Cubic Nd4NiIn from first principles

The starting structure is that of Ce4RuCd (F-43m), with Ce replaced by Nd, Ru replaced by Ni, and Cd replaced by In.

VASP relaxed the atoms and the lattice in PBE, with PBE PAW potentials (Ni_pv, In_d, Nd_3), a 520 eV cutoff, Gaussian smearing of 0.1 eV and 3×3×3 k-points along the computed cell's own vectors. The spins are collinear and spin–orbit coupling is left out, so no moment has an orbital part. An atom's moment is the part within a sphere round it, so the atoms' moments needn't add up to the cell's.

Computing times, on virtual CPUs of a shared Intel Xeon server
Method | k-points | Work | Runs | Total CPU time
PBE (VASP) | 3×3×3 | 1 cell of 24 atoms, relaxed | 4 | 4.5 h
A total includes any relaxation, mostly from another method's geometry, and further runs for band edges, spin states, other properties or references, whose cells and meshes can differ.

The 4f electrons of Nd are frozen in the core, as in Nd³⁺, so no computed moment includes theirs. By Hund's rules the free ion has 3.27 μB, from spin and orbit together, and a crystal's field can lower that. The PBE formation energy is against the pure elements, each relaxed by the same method, and has no fitted corrections. In a test on known compounds, such values lay typically 0.05 eV per atom from measured enthalpies, and over 0.18 in one case of ten. It doesn't show whether the crystal is stable against other compounds.

The crystal is cubic (F-43m). Its 24-atom cell in JSON:
{"lattice_angstrom": [[0.0, 7.0007, 7.0007], [7.0007, 0.0, 7.0007], [7.0007, 7.0007, 0.0]], "species": ["Ni", "Ni", "Ni", "Ni", "In", "In", "In", "In", "Nd", "Nd", "Nd", "Nd", "Nd", "Nd", "Nd", "Nd", "Nd", "Nd", "Nd", "Nd", "Nd", "Nd", "Nd", "Nd"], "fractional": [[0.6767, 0.1078, 0.1078], [0.1078, 0.1078, 0.1078], [0.1078, 0.6767, 0.1078], [0.1078, 0.1078, 0.6767], [0.9908, 0.6697, 0.6697], [0.6697, 0.6697, 0.6697], [0.6697, 0.9908, 0.6697], [0.6697, 0.6697, 0.9908], [0.3133, 0.6867, 0.3133], [0.3133, 0.3133, 0.6867], [0.3133, 0.6867, 0.6867], [0.6867, 0.3133, 0.6867], [0.6867, 0.6867, 0.3133], [0.6867, 0.3133, 0.3133], [0.4414, 0.0586, 0.4414], [0.4414, 0.4414, 0.0586], [0.4414, 0.0586, 0.0586], [0.0586, 0.4414, 0.0586], [0.0586, 0.0586, 0.4414], [0.0586, 0.4414, 0.4414], [0.2933, 0.9022, 0.9022], [0.9022, 0.9022, 0.9022], [0.9022, 0.2933, 0.9022], [0.9022, 0.9022, 0.2933]]}

Spin moments in μB, without the 4f electrons of Nd, in the same order of atoms:
PBE: 0.00 0.00 0.00 0.00 0.00 0.00 0.00 0.00 0.00 0.00 0.00 0.00 0.00 0.00 0.00 0.00 0.00 0.00 0.00 0.00 0.00 0.00 0.00 0.00

Property | Method and value
Net spin moment of the 24-atom cell, without the 4f electrons of Nd | PBE gives 0.00 μB
Formation energy | PBE gives −0.299 eV/atom
Volume | PBE gives 28.59 Å³ per atom

In PBE the state given has no atom with a moment of 0.1 μB or more, and no gap or one of under 0.1 eV. Its spins started with sizes of 1.5 μB on Ni. The crystal was first relaxed from a start with parallel spins, and two other patterns of signs were then tried at that geometry. Both ended with much the same moments as the first. An order that wasn't tried may lie lower. The relaxation kept the symmetry of the atoms and their starting spins. Any distortions of under 0.02 Å were then averaged out.